Relaxed structures: Ta2ReRu

In Ta2ReRu, every Ta atom was replaced by Ti or V. Each began in the structure of Ta2ReRu, and the atoms and the lattice relaxed within its symmetry.

Ta2ReRu (Fm-3m), relaxed in PBEsol (VASP):
{"group": "Fm-3m", "cell": {"a": 6.311}, "sites": [["Re", "4a", 0, 0, 0], ["Ru", "4b", 0, 0, 0.5], ["Ta", "8c", 0.25, 0.25, 0.25]]}

Ta2ReRu (Fm-3m), relaxed in MS2 (VASP):
{"group": "Fm-3m", "cell": {"a": 6.307}, "sites": [["Re", "4a", 0, 0, 0], ["Ru", "4b", 0, 0, 0.5], ["Ta", "8c", 0.25, 0.25, 0.25]]}

Ta2ReRu (Fm-3m), relaxed in vdW-DF-C09 (SIESTA):
{"group": "Fm-3m", "cell": {"a": 6.324}, "sites": [["Re", "4a", 0, 0, 0], ["Ru", "4b", 0, 0, 0.5], ["Ta", "8c", 0.25, 0.25, 0.25]]}

Ti2ReRu (Fm-3m), relaxed in PBE (GPAW):
{"group": "Fm-3m", "cell": {"a": 6.199}, "sites": [["Re", "4a", 0, 0, 0], ["Ru", "4b", 0, 0, 0.5], ["Ti", "8c", 0.25, 0.25, 0.25]]}

V2ReRu (Fm-3m), relaxed in PBE (GPAW):
{"group": "Fm-3m", "cell": {"a": 6.046}, "sites": [["Re", "4a", 0, 0, 0], ["Ru", "4b", 0, 0, 0.5], ["V", "8c", 0.25, 0.25, 0.25]]}

V2ReRu (Fm-3m), relaxed in PBEsol (VASP):
{"group": "Fm-3m", "cell": {"a": 5.978}, "sites": [["Re", "4a", 0, 0, 0], ["Ru", "4b", 0, 0, 0.5], ["V", "8c", 0.25, 0.25, 0.25]]}

V2ReRu (Fm-3m), relaxed in MS2 (VASP):
{"group": "Fm-3m", "cell": {"a": 5.986}, "sites": [["Re", "4a", 0, 0, 0], ["Ru", "4b", 0, 0, 0.5], ["V", "8c", 0.25, 0.25, 0.25]]}

V2ReRu (Fm-3m), relaxed in vdW-DF-C09 (SIESTA):
{"group": "Fm-3m", "cell": {"a": 5.996}, "sites": [["Re", "4a", 0, 0, 0], ["Ru", "4b", 0, 0, 0.5], ["V", "8c", 0.25, 0.25, 0.25]]}

V2ReRu (Fm-3m), held on the lattice of Ta2ReRu, spin-polarized, relaxed in PBE (GPAW):
{"group": "Fm-3m", "cell": {"a": 6.375}, "sites": [["Re", "4a", 0, 0, 0], ["Ru", "4b", 0, 0, 0.5], ["V", "8c", 0.25, 0.25, 0.25]]}
